Relaxed structures: La6Zn17GaIn6

A second Ga atom was put on Zn sites at different distances from the first, in Ga-doped LaZn3In. All runs used one cell of 30 atoms, in which the atoms and the lattice relaxed.

La6Zn17GaIn6 (C2), relaxed in r2SCAN:
{"group": "C2", "cell": {"a": 13.912, "b": 10.834, "c": 8.816, "beta": 108.42}, "sites": [["Ga", "2a", 0, 0.0838, 0], ["In", "2b", 0, 0.0814, 0.5], ["In", "2b", 0, 0.5832, 0.5], ["In", "4c", 0.1662, 0.5844, 0.8332], ["In", "4c", 0.1686, 0.0832, 0.832], ["La", "4c", 0.0004, 0.8345, 0.7507], ["La", "4c", 0.1661, 0.3322, 0.0826], ["La", "4c", 0.1663, 0.3333, 0.5836], ["Zn", "2a", 0, 0.5824, 0], ["Zn", "4c", 0.0076, 0.4465, 0.2418], ["Zn", "4c", 0.0081, 0.2196, 0.2448], ["Zn", "4c", 0.1579, 0.7205, 0.0914], ["Zn", "4c", 0.1601, 0.9471, 0.0923], ["Zn", "4c", 0.1656, 0.5836, 0.3329], ["Zn", "4c", 0.1685, 0.0834, 0.3365], ["Zn", "4c", 0.1744, 0.7201, 0.5747], ["Zn", "4c", 0.1755, 0.9463, 0.5751]]}

La6Zn17GaIn6 (C2), relaxed in PBEsol:
{"group": "C2", "cell": {"a": 13.757, "b": 10.75, "c": 8.72, "beta": 108.42}, "sites": [["Ga", "2a", 0, 0.0839, 0], ["In", "2b", 0, 0.0813, 0.5], ["In", "2b", 0, 0.5833, 0.5], ["In", "4c", 0.1662, 0.5844, 0.8332], ["In", "4c", 0.1686, 0.0832, 0.8321], ["La", "4c", 0.0008, 0.8345, 0.7503], ["La", "4c", 0.1659, 0.3333, 0.584], ["La", "4c", 0.1664, 0.3322, 0.0822], ["Zn", "2a", 0, 0.5823, 0], ["Zn", "4c", 0.0077, 0.446, 0.2418], ["Zn", "4c", 0.0081, 0.2202, 0.245], ["Zn", "4c", 0.1578, 0.721, 0.0914], ["Zn", "4c", 0.1603, 0.9465, 0.0923], ["Zn", "4c", 0.1656, 0.5837, 0.3329], ["Zn", "4c", 0.1683, 0.0833, 0.3361], ["Zn", "4c", 0.1745, 0.7206, 0.5746], ["Zn", "4c", 0.1757, 0.9458, 0.5751]]}

La3Zn8GaIn3 (P1), close pair, relaxed in r2SCAN:
30
Lattice="6.2283 -0.001 -6.2186 -3.1029 -5.4388 -6.2082 -3.1054 5.4411 -6.2089" pbc="T T T"
In -1.544 0.025 -15.53
In 1.569 -0.017 -15.491
Zn 0.028 1.49 -13.817
Ga -4.662 -0.025 -12.431
Zn -1.505 -0.009 -12.43
Zn 1.586 0.001 -12.404
Zn 0.01 -3.941 -11.033
Zn 0.024 -1.492 -11.022
Ga -3.073 1.522 -10.998
Zn 3.126 1.501 -11.01
Zn 3.091 3.956 -11.007
La 3.135 -2.737 -10.871
La 0.009 2.716 -10.867
In -1.53 -0.039 -9.294
In 1.569 0.003 -9.318
In 4.67 -0.011 -9.316
La 0.004 -2.738 -7.767
La -3.093 2.722 -7.762
La 3.11 2.721 -7.77
Zn -3.122 -3.95 -7.624
Zn -3.101 -1.498 -7.59
Zn 3.117 -1.504 -7.624
Zn 0.007 1.495 -7.623
Zn 0.027 3.947 -7.645
Zn -1.564 0.031 -6.214
Zn 1.565 -0.005 -6.239
Zn 4.632 0.002 -6.223
Zn -0.006 -1.445 -4.828
La -0.004 2.723 -4.663
In 1.558 0.008 -3.138

La3Zn8GaIn3 (P1), close pair, relaxed in PBEsol:
30
Lattice="6.1467 -0.0014 -6.1361 -3.0607 -5.4231 -6.1246 -3.063 5.4242 -6.1244" pbc="T T T"
In -1.522 0.023 -15.321
In 1.553 -0.018 -15.281
Zn 0.031 1.492 -13.63
Ga -4.599 -0.026 -12.263
Zn -1.488 -0.009 -12.262
Zn 1.572 -0.001 -12.238
Zn 0.01 -3.917 -10.885
Zn 0.026 -1.495 -10.875
Zn 3.085 1.508 -10.863
Zn 3.051 3.935 -10.857
Ga -3.028 1.531 -10.849
La -3.064 -2.706 -10.713
La 3.096 -2.733 -10.714
La 0.011 2.705 -10.711
In -1.508 -0.037 -9.166
In 1.55 0.001 -9.192
In 4.608 -0.011 -9.194
La 0.005 -2.734 -7.674
La -3.051 2.717 -7.667
La 3.071 2.713 -7.677
Zn -3.081 -3.933 -7.522
Zn -3.058 -1.508 -7.486
Zn 3.077 -1.513 -7.522
Zn 0.008 1.499 -7.514
Zn 0.028 3.925 -7.541
Zn 1.551 -0.003 -6.156
Zn -1.548 0.03 -6.131
Zn 4.571 0.002 -6.14
Zn -0.005 -1.447 -4.771
In 1.538 0.006 -3.098

La3Zn8GaIn3 (P-1), middle pair, relaxed in r2SCAN:
{"group": "P-1", "cell": {"a": 8.8, "b": 8.813, "c": 8.823, "alpha": 76.17, "beta": 75.58, "gamma": 75.62}, "sites": [["Ga", "2i", 0.1716, 0.9133, 0.9144], ["In", "2i", 0.0011, 0.2513, 0.2539], ["In", "2i", 0.3333, 0.5813, 0.5842], ["In", "2i", 0.3345, 0.0838, 0.087], ["La", "2i", 0.083, 0.8354, 0.3307], ["La", "2i", 0.2492, 0.5017, 0.9997], ["La", "2i", 0.4157, 0.1658, 0.6685], ["Zn", "2i", 0.0754, 0.4367, 0.7142], ["Zn", "2i", 0.0769, 0.2122, 0.9412], ["Zn", "2i", 0.1649, 0.4201, 0.4172], ["Zn", "2i", 0.2582, 0.1224, 0.3973], ["Zn", "2i", 0.2592, 0.8929, 0.6175], ["Zn", "2i", 0.408, 0.5466, 0.2723], ["Zn", "2i", 0.4123, 0.7704, 0.0461], ["Zn", "2i", 0.4978, 0.252, 0.2527]]}

La3Zn8GaIn3 (P-1), middle pair, relaxed in PBEsol:
{"group": "P-1", "cell": {"a": 8.68, "b": 8.731, "c": 8.739, "alpha": 76.79, "beta": 75.65, "gamma": 75.68}, "sites": [["Ga", "2i", 0.1712, 0.9136, 0.9145], ["In", "2i", 0.0012, 0.2517, 0.254], ["In", "2i", 0.3333, 0.5814, 0.584], ["In", "2i", 0.3347, 0.0837, 0.0872], ["La", "2i", 0.0836, 0.8364, 0.3309], ["La", "2i", 0.2486, 0.5013, 0.9988], ["La", "2i", 0.4163, 0.1662, 0.6692], ["Zn", "2i", 0.0754, 0.4353, 0.7149], ["Zn", "2i", 0.0772, 0.2134, 0.9406], ["Zn", "2i", 0.1648, 0.4199, 0.4174], ["Zn", "2i", 0.2582, 0.1216, 0.3985], ["Zn", "2i", 0.2594, 0.8937, 0.6166], ["Zn", "2i", 0.4078, 0.5474, 0.2712], ["Zn", "2i", 0.4124, 0.7693, 0.0468], ["Zn", "2i", 0.4977, 0.2521, 0.2527]]}

La3Zn8GaIn3 (P1), far pair, relaxed in r2SCAN:
30
Lattice="6.2262 0.0003 -6.2168 -3.1044 -5.4407 -6.2078 -3.1039 5.4405 -6.2078" pbc="T T T"
In -1.535 0.023 -15.535
In 1.571 0.001 -15.493
Zn 0.021 1.502 -13.819
Ga -4.66 -0.009 -12.405
Zn -1.503 0.016 -12.418
Zn 1.577 0.001 -12.423
Zn 0.014 -3.94 -11.029
Zn 0.021 -1.492 -11.033
Zn -3.086 1.483 -10.995
Zn 3.119 1.494 -11.012
Zn 3.097 3.948 -11.002
La -3.111 -2.71 -10.868
La 3.137 -2.732 -10.873
La 0.003 2.718 -10.863
In -1.551 -0.039 -9.321
In 1.571 -0.014 -9.328
La 0 -2.742 -7.763
La -3.09 2.73 -7.758
La 3.111 2.716 -7.772
Zn -3.118 -3.956 -7.623
Zn -3.102 -1.503 -7.6
Zn 3.12 -1.492 -7.616
Ga 0 1.521 -7.609
Zn 0.024 4 -7.637
Zn -1.562 -0.003 -6.195
Zn 1.561 -0.019 -6.211
Zn 4.639 0.003 -6.217
Zn 0 -1.508 -4.809
In 1.548 0.012 -3.152
In -1.55 -0.009 -3.109

La3Zn8GaIn3 (P1), far pair, relaxed in PBEsol:
30
Lattice="6.1441 0.0004 -6.1339 -3.0619 -5.4244 -6.1234 -3.0615 5.4244 -6.1237" pbc="T T T"
In -1.511 0.023 -15.324
In 1.553 0.001 -15.283
Zn 0.023 1.509 -13.632
Zn 1.555 0.001 -12.255
Ga -4.6 -0.006 -12.236
Zn -1.479 0.016 -12.249
Zn 0.015 -3.92 -10.881
Zn 0.023 -1.5 -10.883
Zn 3.078 1.498 -10.868
Zn 3.057 3.925 -10.852
Zn -3.041 1.488 -10.848
La -3.068 -2.701 -10.71
La 3.095 -2.725 -10.715
La 0.006 2.71 -10.705
In -1.528 -0.035 -9.194
In 1.551 -0.014 -9.203
La 0.002 -2.735 -7.671
La -3.047 2.722 -7.662
La 3.07 2.705 -7.68
Zn -3.076 -3.932 -7.523
Zn -3.059 -1.507 -7.494
Zn 3.079 -1.495 -7.512
Ga 0.002 1.53 -7.503
Zn 0.026 3.982 -7.53
Zn -1.539 -0.003 -6.112
Zn 1.54 -0.018 -6.128
Zn 4.584 0.003 -6.133
Zn 0 -1.513 -4.75
In -1.529 -0.01 -3.068
In 1.528 0.009 -3.109
